Relaxed structures: ZnGeBr6

Sheets with different numbers of (0001) layers were taken from layered ZnGeBr6, stacked as in the bulk. Indices refer to the conventional cell of the ordered crystal (R3). Each sheet stands free in vacuum, and its atoms and in-plane lattice relaxed.

A sheet of ZnGeBr6 (R3), 1 layer, relaxed in PBE+D3(BJ) (GPAW):
8
Lattice="6.4545 0 0 -3.2272 5.5897 0 0 0 15.9399" pbc="T T F"
Br -1.074 1.995 6.495
Br 2.037 3.662 6.495
Br -0.962 5.523 6.495
Zn 3.227 1.863 7.968
Ge 0 3.726 7.968
Br 1.074 1.995 9.441
Br -2.037 3.662 9.441
Br 0.962 5.523 9.441

A sheet of ZnGeBr6 (R3), 2 layers, relaxed in PBE+D3(BJ) (GPAW):
16
Lattice="6.4466 0 0 -3.2233 5.5829 0 0 0 22.0941" pbc="T T F"
Br -1.071 1.987 6.478
Br 2.038 3.662 6.478
Br -0.967 5.517 6.478
Ge 0 3.722 7.947
Zn 3.223 1.861 7.958
Br 1.073 1.991 9.424
Br -2.035 3.658 9.424
Br 0.962 5.517 9.424
Br -0.979 1.784 12.669
Br 2.168 3.843 12.669
Br -1.189 5.539 12.669
Ge 0 0 14.148
Zn 0 3.722 14.117
Br 0.957 1.802 15.612
Br -2.141 3.853 15.612
Br 1.184 5.51 15.612

A sheet of ZnGeBr6 (R3), 3 layers, relaxed in PBE+D3(BJ) (GPAW):
24
Lattice="6.4443 0 0 -3.2222 5.5809 0 0 0 28.2483" pbc="T T F"
Br -1.071 1.986 6.477
Br 2.038 3.661 6.477
Br -0.967 5.516 6.477
Ge 0 3.721 7.945
Zn 3.222 1.86 7.957
Br 1.073 1.99 9.423
Br -2.035 3.657 9.423
Br 0.963 5.515 9.423
Br -0.984 1.784 12.654
Br 2.169 3.837 12.654
Br -1.185 5.541 12.654
Ge 0 0 14.127
Zn 0 3.721 14.107
Br 0.956 1.802 15.594
Br -2.139 3.852 15.594
Br 1.183 5.508 15.594
Br 2.168 0.12 18.824
Br 5.256 1.817 18.824
Br 2.242 3.643 18.824
Zn 0 0 20.271
Ge 3.222 1.86 20.304
Br 4.304 0.131 21.767
Br 1.183 1.788 21.767
Br 4.179 3.662 21.767

A sheet of ZnGeBr6 (R3), 5 layers, relaxed in PBE+D3(BJ) (GPAW):
40
Lattice="6.4426 0 0 -3.2213 5.5794 0 0 0 40.5567" pbc="T T F"
Br -1.07 1.985 6.478
Br 2.038 3.66 6.478
Br -0.967 5.514 6.478
Ge 0 3.72 7.947
Zn 3.221 1.86 7.958
Br 1.072 1.989 9.424
Br -2.035 3.656 9.424
Br 0.963 5.514 9.424
Br -0.984 1.784 12.653
Br 2.169 3.835 12.653
Br -1.185 5.54 12.653
Ge 0 0 14.126
Zn 0 3.72 14.106
Br 0.957 1.802 15.593
Br -2.139 3.85 15.593
Br 1.183 5.507 15.593
Br 2.169 0.116 18.808
Br 5.258 1.821 18.808
Br 2.237 3.643 18.808
Zn 0 0 20.26
Ge 3.221 1.86 20.281
Br 4.304 0.13 21.748
Br 1.182 1.787 21.748
Br 4.178 3.662 21.748
Br -1.052 1.976 24.963
Br 2.036 3.68 24.963
Br -0.984 5.503 24.963
Zn 3.221 1.86 26.415
Ge 0 3.72 26.436
Br 1.082 1.99 27.903
Br -2.039 3.647 27.903
Br 0.956 5.522 27.903
Br -0.98 1.783 31.131
Br 2.167 3.839 31.131
Br -1.187 5.537 31.131
Ge 0 0 32.611
Zn 0 3.72 32.579
Br 0.957 1.801 34.075
Br -2.14 3.85 34.075
Br 1.183 5.508 34.075
